Crystal record: Zn2Cd2S2TeSe (P4/mmm)

Zn2Cd2S2TeSe was modelled from MgCdSSe (P4/mmm; itself made from MgCdS2 by substitution) by replacing 50% of the Se by Te in an ordered pattern, then replacing Mg by Zn.

How was it computed?
We optimised the atoms and lattice with plane-wave r2SCAN, keeping the symmetry. For comparison we relaxed it with the hybrid HSE06 and PBEsol.

Computing times, on virtual CPUs of a shared Intel Xeon server
Method | k-points | One run
r2SCAN | 6×6×6 | 1.9 min on 1 CPU
PBEsol | 6×6×6 | 1.7 min on 1 CPU
HSE12s+SOC | 4×4×4 | 7.8 min on 6 CPUs
HSE06 | 6×6×6 | 2.5 min on 6 CPUs
One run is the wall time to compute the 8-atom cell from scratch, at fixed geometry with those k-points, plus any analysis of its bands, orbitals and charges, which differs between methods.

A machine-learned potential finds that this structure, once disturbed, distorts and gains at least 307 meV per atom. The formation energy's elemental references include the S8 molecule. HSE06 tends to make a metal's bands too wide and its moments too large, so a GGA is often nearer to measurement. The density of states is a broadened average over interpolated bands, and can be 20% or more from the value at the Fermi level itself.

Where are the atoms?
data_Zn2Cd2S2TeSe
_symmetry_space_group_name_H-M 'P4/mmm'
_symmetry_Int_Tables_number 123
_cell_length_a 5.628
_cell_length_b 5.628
_cell_length_c 5.38
_cell_angle_alpha 90
_cell_angle_beta 90
_cell_angle_gamma 90
loop_
_atom_site_label
_atom_site_fract_x
_atom_site_fract_y
_atom_site_fract_z
Zn1 0 0 0.5
Zn2 0.5 0.5 0.5
S1 0 0.5 0.5
Te1 0 0 0
Se1 0.5 0.5 0
Cd1 0 0.5 0

What is known of its stability?
At 0 K, the machine-learned potential PET-MAD-S 1.6 finds it unstable, with imaginary vibration at the zone centre (down to 157i cm⁻¹).

What does the calculation predict?
Formation energy (eV/atom): r2SCAN gives −0.435, HSE06 gives −0.408, PBEsol gives −0.301
Volume per atom (Å³): r2SCAN gives 21.31, HSE06 gives 21.35, PBEsol gives 20.65
Density of states at E_F (states/eV per atom): r2SCAN gives 0.18, HSE06 gives 0.10, PBEsol gives 0.28

It has no band gap in r2SCAN, and the states at the Fermi level are mainly S p, Te p and Se p. It has none in HSE06 either.